Relaxed structures: HfSiC2

In HfSiC2, one Si atom in 12 (site 1 of 4) was replaced by Al or Ga. All runs used one cell of 48 atoms, in which the atoms and the lattice relaxed.

HfSiC2 (Cm), relaxed in PBEsol (GPAW):
{"group": "Cm", "cell": {"a": 5.72, "b": 3.303, "c": 22.164, "beta": 95.0}, "sites": [["C", "2a", 0.0517, 0.5, 0.6544], ["C", "2a", 0.09, 0, 0.2699], ["C", "2a", 0.219, 0.5, 0.1583], ["C", "2a", 0.2645, 0, 0.7944], ["C", "2a", 0.3399, 0, 0.018], ["C", "2a", 0.3484, 0.5, 0.5458], ["C", "2a", 0.4687, 0.5, 0.9059], ["C", "2a", 0.4702, 0, 0.4089], ["Hf", "2a", 0.002, 0.5, 0.5072], ["Hf", "2a", 0.0845, 0.5, 0.7548], ["Hf", "2a", 0.1239, 0, 0.3705], ["Hf", "2a", 0.3723, 0, 0.1184], ["Si", "2a", 0.248, 0.5, 0.2442], ["Si", "2a", 0.2932, 0, 0.8799], ["Si", "2a", 0.3766, 0.5, 0.6295], ["Si", "2a", 0.498, 0.5, 0.9929]]}

Al substituting for Si (site 1 of 4) in HfSiC2 (Cm), 1 in 12, relaxed in PBEsol (GPAW):
48
Lattice="-4.967 -2.8677 0.0051 4.9669 -2.8676 -0.0025 1.6388 0.9462 22.0557" pbc="T T T"
C 0.009 -3.818 0.401
C -1.647 -0.951 0.401
C 1.665 -0.951 0.399
Hf -0.004 -3.826 2.612
Hf -1.66 -0.958 2.612
Hf 1.651 -0.958 2.61
C -3.316 -1.914 3.489
C -0.005 -1.914 3.486
C 3.307 -1.914 3.484
Si -3.315 -1.914 5.383
Si -0.004 -1.914 5.38
Si 3.307 -1.914 5.378
C 1.652 -2.87 5.948
C -0.003 -0.002 5.948
C -1.659 -2.87 5.95
Hf -1.665 -2.873 8.168
Hf 1.641 -2.873 8.166
Hf -0.012 -0.009 8.166
C -0.012 -3.834 9.012
C 3.296 -3.829 9.009
C 1.647 -0.961 9.009
Hf -0.014 -3.837 11.186
Hf 3.292 -3.829 11.183
Hf 1.646 -0.961 11.182
C -0.013 -1.919 11.978
C -3.325 -1.92 12.064
C 3.298 -1.919 12.059
Si -3.324 -1.919 13.928
Si 3.299 -1.919 13.923
Al -0.013 -1.919 13.955
C 3.189 -3.767 14.45
C -0.012 -3.958 14.452
C 1.754 -0.899 14.45
Hf -0.013 -3.831 16.636
Hf -1.669 -0.963 16.636
Hf 1.643 -0.963 16.634
C -1.669 -2.875 17.524
C 1.644 -2.875 17.522
C 4.954 -2.874 17.519
Si -1.667 -2.874 19.406
Si 1.646 -2.874 19.403
Si 4.956 -2.873 19.4
C -3.322 -1.918 19.985
C -0.01 -1.918 19.981
C 3.301 -1.918 19.98
Si -3.32 -1.917 21.902
Si -0.009 -1.917 21.899
Si 3.302 -1.917 21.897

Ga substituting for Si (site 1 of 4) in HfSiC2 (Cm), 1 in 12, relaxed in PBEsol (GPAW) (doubtful):
48
Lattice="-4.9705 -2.8697 0.0042 4.9703 -2.8693 -0.0021 1.6428 0.9485 22.071" pbc="T T T"
C 0.007 -3.821 0.404
C -1.649 -0.952 0.404
C 1.665 -0.952 0.401
Hf -0.004 -3.828 2.614
Hf -1.66 -0.959 2.614
Hf 1.653 -0.959 2.611
C -3.317 -1.915 3.489
C -0.004 -1.915 3.487
C 3.31 -1.915 3.484
Si -3.317 -1.915 5.382
Si -0.003 -1.915 5.38
Si 3.31 -1.915 5.377
C 1.654 -2.871 5.948
C -0.003 -0.002 5.948
C -1.659 -2.871 5.95
Hf -1.666 -2.875 8.166
Hf 1.644 -2.875 8.164
Hf -0.011 -0.008 8.164
C -0.011 -3.834 9.009
C 3.301 -3.831 9.007
C 1.647 -0.962 9.006
Hf -0.012 -3.84 11.182
Hf 3.296 -3.83 11.179
Hf 1.65 -0.96 11.179
C -0.011 -1.92 11.985
C -3.325 -1.92 12.058
C 3.302 -1.919 12.054
Si -3.324 -1.919 13.922
Si 3.303 -1.919 13.918
Ga -0.011 -1.919 14.021
C -0.01 -4.01 14.473
C 3.149 -3.743 14.471
C 1.801 -0.873 14.471
Hf -0.011 -3.83 16.654
Hf -1.665 -0.964 16.654
Hf 1.645 -0.963 16.653
C -1.671 -2.878 17.542
C 1.651 -2.878 17.54
C 4.96 -2.87 17.538
Si -1.667 -2.876 19.423
Si 1.65 -2.875 19.42
Si 4.962 -2.872 19.418
C -3.322 -1.918 20.003
C -0.008 -1.918 19.998
C 3.306 -1.917 19.999
Si -3.321 -1.917 21.919
Si -0.007 -1.917 21.916
Si 3.307 -1.917 21.915
